Relaxed structures: ZrTiSe2Te2

A uniaxial stress strained ZrTiSe2Te2 along [11-20]. Positive strain is tensile. The atoms and the rest of the lattice relaxed, so that the only stress is the imposed one.

ZrTiSe2Te2 (P3m1), relaxed in rVV10:
{"group": "P3m1", "cell": {"a": 3.809, "c": 12.966}, "sites": [["Se", "1b", "1/3", "2/3", 0.1419], ["Se", "1c", "2/3", "1/3", 0.3719], ["Te", "1b", "1/3", "2/3", 0.6163], ["Te", "1c", "2/3", "1/3", 0.8716], ["Ti", "1a", 0, 0, 0.4767], ["Zr", "1a", 0, 0, 0.0216]]}

ZrTiSe2Te2 (P3m1), relaxed in HSE06+D3(BJ):
{"group": "P3m1", "cell": {"a": 3.692, "c": 12.298}, "sites": [["Se", "1b", "1/3", "2/3", 0.1449], ["Se", "1c", "2/3", "1/3", 0.3697], ["Te", "1b", "1/3", "2/3", 0.623], ["Te", "1c", "2/3", "1/3", 0.8638], ["Ti", "1a", 0, 0, 0.4803], ["Zr", "1a", 0, 0, 0.0184]]}

ZrTiSe2Te2 (P3m1), -1% uniaxial strain along [11-20], relaxed in r2SCAN+D3(BJ):
{"group": "Cm", "cell": {"a": 6.55, "b": 3.736, "c": 12.919, "beta": 90.22}, "sites": [["Se", "2a", 0.1671, 0.5, 0.8598], ["Se", "2a", 0.3331, 0, 0.6267], ["Te", "2a", 0.1661, 0.5, 0.3854], ["Te", "2a", 0.3334, 0, 0.1265], ["Ti", "2a", 0.0003, 0, 0.5228], ["Zr", "2a", 0, 0, 0.9787]]}

ZrTiSe2Te2 (P3m1), -1% uniaxial strain along [11-20], relaxed in rVV10:
{"group": "Cm", "cell": {"a": 6.611, "b": 3.77, "c": 13.005, "beta": 90.23}, "sites": [["Se", "2a", 0.1671, 0.5, 0.8577], ["Se", "2a", 0.3331, 0, 0.6285], ["Te", "2a", 0.1662, 0.5, 0.3838], ["Te", "2a", 0.3336, 0, 0.1284], ["Ti", "2a", 0.0001, 0, 0.5233], ["Zr", "2a", 0.4999, 0.5, 0.9783]]}

ZrTiSe2Te2 (P3m1), -1% uniaxial strain along [11-20], relaxed in HSE06+D3(BJ):
{"group": "Cm", "cell": {"a": 6.407, "b": 3.655, "c": 12.329, "beta": 90.17}, "sites": [["Se", "2a", 0.1673, 0.5, 0.8547], ["Se", "2a", 0.333, 0, 0.6307], ["Te", "2a", 0.1667, 0.5, 0.3771], ["Te", "2a", 0.3331, 0, 0.1361], ["Ti", "2a", 0.0003, 0, 0.5199], ["Zr", "2a", 0.4997, 0.5, 0.9814]]}

ZrTiSe2Te2 (P3m1), -0.5% uniaxial strain along [11-20], relaxed in r2SCAN+D3(BJ):
{"group": "Cm", "cell": {"a": 6.543, "b": 3.755, "c": 12.903, "beta": 90.11}, "sites": [["Se", "2a", 0.1669, 0.5, 0.8601], ["Se", "2a", 0.3332, 0, 0.6265], ["Te", "2a", 0.1664, 0.5, 0.3854], ["Te", "2a", 0.3334, 0, 0.1265], ["Ti", "2a", 0.0001, 0, 0.5228], ["Zr", "2a", 0.5, 0.5, 0.9788]]}

ZrTiSe2Te2 (P3m1), -0.5% uniaxial strain along [11-20], relaxed in rVV10:
{"group": "Cm", "cell": {"a": 6.604, "b": 3.789, "c": 12.985, "beta": 90.12}, "sites": [["Se", "2a", 0.1669, 0.5, 0.8579], ["Se", "2a", 0.3332, 0, 0.6283], ["Te", "2a", 0.1664, 0.5, 0.3837], ["Te", "2a", 0.3334, 0, 0.1284], ["Ti", "2a", 0.0001, 0, 0.5233], ["Zr", "2a", 0.5, 0.5, 0.9783]]}

ZrTiSe2Te2 (P3m1), -0.5% uniaxial strain along [11-20], relaxed in HSE06+D3(BJ):
{"group": "Cm", "cell": {"a": 6.401, "b": 3.673, "c": 12.317, "beta": 90.08}, "sites": [["Se", "2a", 0.167, 0.5, 0.855], ["Se", "2a", 0.3331, 0, 0.6304], ["Te", "2a", 0.1667, 0.5, 0.3771], ["Te", "2a", 0.3334, 0, 0.1361], ["Ti", "2a", 0.0001, 0, 0.5198], ["Zr", "2a", 0.4996, 0.5, 0.9816]]}

ZrTiSe2Te2 (P3m1), +0.5% uniaxial strain along [11-20], relaxed in r2SCAN+D3(BJ):
{"group": "Cm", "cell": {"a": 6.53, "b": 3.793, "c": 12.871, "beta": 90.11}, "sites": [["Se", "2a", 0.1667, 0.5, 0.6261], ["Se", "2a", 0.3335, 0, 0.8605], ["Te", "2a", 0.1667, 0.5, 0.1264], ["Te", "2a", 0.3332, 0, 0.3854], ["Ti", "2a", 0, 0, 0.5227], ["Zr", "2a", 0.4999, 0.5, 0.9789]]}

ZrTiSe2Te2 (P3m1), +0.5% uniaxial strain along [11-20], relaxed in rVV10:
{"group": "Cm", "cell": {"a": 6.59, "b": 3.828, "c": 12.945, "beta": 90.11}, "sites": [["Se", "2a", 0.1666, 0.5, 0.6279], ["Se", "2a", 0.3335, 0, 0.8583], ["Te", "2a", 0.1667, 0.5, 0.1284], ["Te", "2a", 0.3332, 0, 0.3836], ["Ti", "2a", 0.0001, 0, 0.5232], ["Zr", "2a", 0.4999, 0.5, 0.9785]]}

ZrTiSe2Te2 (P3m1), +0.5% uniaxial strain along [11-20], relaxed in HSE06+D3(BJ):
{"group": "Cm", "cell": {"a": 6.387, "b": 3.71, "c": 12.283, "beta": 90.12}, "sites": [["Se", "2a", 0.1667, 0.5, 0.6301], ["Se", "2a", 0.3335, 0, 0.8553], ["Te", "2a", 0.1667, 0.5, 0.1362], ["Te", "2a", 0.3334, 0, 0.377], ["Ti", "2a", 0.4998, 0.5, 0.5197], ["Zr", "2a", 0.4999, 0.5, 0.9817]]}

ZrTiSe2Te2 (P3m1), +1% uniaxial strain along [11-20], relaxed in r2SCAN+D3(BJ):
{"group": "Cm", "cell": {"a": 6.523, "b": 3.812, "c": 12.856, "beta": 90.23}, "sites": [["Se", "2a", 0.1666, 0.5, 0.6259], ["Se", "2a", 0.3337, 0, 0.8607], ["Te", "2a", 0.1668, 0.5, 0.1264], ["Te", "2a", 0.3331, 0, 0.3854], ["Ti", "2a", 0.0001, 0, 0.5227], ["Zr", "2a", 0.4998, 0.5, 0.9789]]}

ZrTiSe2Te2 (P3m1), +1% uniaxial strain along [11-20], relaxed in rVV10:
{"group": "Cm", "cell": {"a": 6.583, "b": 3.847, "c": 12.925, "beta": 90.22}, "sites": [["Se", "2a", 0.1665, 0.5, 0.6277], ["Se", "2a", 0.3337, 0, 0.8585], ["Te", "2a", 0.1668, 0.5, 0.1284], ["Te", "2a", 0.333, 0, 0.3835], ["Ti", "2a", 0.0002, 0, 0.5232], ["Zr", "2a", 0.4998, 0.5, 0.9786]]}

ZrTiSe2Te2 (P3m1), +1% uniaxial strain along [11-20], relaxed in HSE06+D3(BJ):
{"group": "Cm", "cell": {"a": 6.38, "b": 3.729, "c": 12.268, "beta": 90.26}, "sites": [["Se", "2a", 0.1667, 0.5, 0.6299], ["Se", "2a", 0.3336, 0, 0.8555], ["Te", "2a", 0.1669, 0.5, 0.1362], ["Te", "2a", 0.3333, 0, 0.3771], ["Ti", "2a", 0.4998, 0.5, 0.5197], ["Zr", "2a", 0.4997, 0.5, 0.9817]]}

ZrTiSe2Te2 (P3m1), +1% uniaxial strain along [11-20], other dimensions held, relaxed in r2SCAN+D3(BJ):
{"group": "Cm", "cell": {"a": 6.537, "b": 3.812, "c": 12.886, "beta": 90.0}, "sites": [["Se", "2a", 0.1657, 0.5, 0.3745], ["Se", "2a", 0.3346, 0, 0.1389], ["Te", "2a", 0.1663, 0.5, 0.8741], ["Te", "2a", 0.3336, 0, 0.6142], ["Ti", "2a", 0.4998, 0.5, 0.4772], ["Zr", "2a", 0, 0, 0.0211]]}

ZrTiSe2Te2 (P3m1), +1% uniaxial strain along [11-20], other dimensions held, relaxed in rVV10:
{"group": "Cm", "cell": {"a": 6.597, "b": 3.847, "c": 12.966, "beta": 90.0}, "sites": [["Se", "2a", 0.1655, 0.5, 0.3726], ["Se", "2a", 0.3348, 0, 0.1411], ["Te", "2a", 0.1664, 0.5, 0.8722], ["Te", "2a", 0.3332, 0, 0.616], ["Ti", "2a", 0.4999, 0.5, 0.4767], ["Zr", "2a", 0.0002, 0, 0.0215]]}

ZrTiSe2Te2 (P3m1), +1% uniaxial strain along [11-20], other dimensions held, relaxed in HSE06+D3(BJ):
{"group": "Cm", "cell": {"a": 6.394, "b": 3.729, "c": 12.294, "beta": 90.0}, "sites": [["Se", "2a", 0.1654, 0.5, 0.3704], ["Se", "2a", 0.335, 0, 0.1441], ["Te", "2a", 0.1665, 0.5, 0.8641], ["Te", "2a", 0.3335, 0, 0.6227], ["Ti", "2a", 0.4993, 0.5, 0.4804], ["Zr", "2a", 0.0003, 0, 0.0183]]}
